Crystal record: Zr3Cu3PdSi2 (P-62m)

Zr3Cu3PdSi2 was modelled from Zr3Cu4Si2 (P-62m) by replacing 25% of the Cu by Pd in an ordered pattern.

PBEsol: plane-wave DFT (GPAW), gave the structure
SevenNet-l3i5: machine-learned potential, relaxed for itself

Computing times, on virtual CPUs of a shared server
Method | k-points | One run
PBEsol (GPAW) | 6×6×8 | 2.6 min on 4 CPUs
SevenNet-l3i5 | n/a | 1.6 s on 1 CPU
One run is the wall time to compute the 9-atom cell from scratch, at fixed geometry with those k-points, plus any analysis of its bands, orbitals and charges, which differs between methods.

The density of states is a broadened average over interpolated bands, and can be 20% or more from the value at the Fermi level itself.

data_Zr3Cu3PdSi2
_symmetry_space_group_name_H-M 'P-62m'
_symmetry_Int_Tables_number 189
_cell_length_a 6.404
_cell_length_b 6.404
_cell_length_c 3.964
_cell_angle_alpha 90
_cell_angle_beta 90
_cell_angle_gamma 120
loop_
_atom_site_label
_atom_site_fract_x
_atom_site_fract_y
_atom_site_fract_z
Si1 0.3333 0.6667 0
Pd1 0 0 0.5
Cu1 0 0.2571 0
Zr1 0 0.5892 0.5

Method | Formation energy (eV/atom) | Volume per atom (Å³) | Bulk modulus (GPa) | Density of states within 0.4 eV of E_F (states/eV per atom)
PBEsol | −0.639 | 15.64 | n/a | 0.50
SevenNet-l3i5 | −0.616 | 15.99 | 125 | n/a

It has no band gap in PBEsol.

At 0 K, SevenNet-l3i5 finds no imaginary vibration in a supercell of 72 atoms. Its PBEsol energy of mixing from Zr3Cu4Si2 and Zr3Pd4Si2 in the P31m structure is +22 meV/atom.